Monoclinic BaCaAl7Ga from first principles

This crystal was derived from BaSrAl8 (Cmmm; itself made from SrAl4 by substitution) by replacing Sr by Ca, then replacing 12.5% of the Al by Ga in an ordered pattern.

Method
PBE: plane-wave DFT (GPAW), gave the structure
MACE-MPA-0: machine-learned potential, relaxed for itself

Computing times, on virtual CPUs of a shared server
Method | k-points | One run
PBE (GPAW) | 6×6×5 | 4.7 min on 2 CPUs
MACE-MPA-0 | n/a | under 1 s on 1 CPU
One run is the wall time to compute the 10-atom cell from scratch, at fixed geometry with those k-points, plus any analysis of its bands, orbitals and charges, which differs between methods.

The density of states is a broadened average over interpolated bands, and can be 20% or more from the value at the Fermi level itself.

Properties
Property | PBE | MACE-MPA-0
Formation energy (eV/atom) | −0.227 | −0.226
Volume per atom (Å³) | 22.57 | 22.42
Bulk modulus (GPa) | n/a | 52
Density of states within 0.4 eV of E_F (states/eV per atom) | 0.28 | n/a

It has no band gap in PBE.

Stability
At 0 K, MACE-MPA-0 finds no imaginary vibration in a supercell of 80 atoms. Its PBE energy of mixing from BaCaAl8 and BaCaGa8 in the Cmmm structure is +6 meV/atom.

Structure
data_BaCaAl7Ga
_symmetry_space_group_name_H-M 'P2'
_symmetry_Int_Tables_number 3
_cell_length_a 6.327
_cell_length_b 6.353
_cell_length_c 6.43
_cell_angle_alpha 90
_cell_angle_beta 119.17
_cell_angle_gamma 90
loop_
_atom_site_label
_atom_site_fract_x
_atom_site_fract_y
_atom_site_fract_z
Ga1 0 0.7509 0.5
Al1 0.5 0.7441 0.5
Al2 0.6146 0.9996 0.2343
Al3 0.5 0.2562 0.5
Al4 0 0.2497 0.5
Al5 0.1138 0.5007 0.2337
Ca1 0.5 0.4983 0
Ba1 0 0.0002 0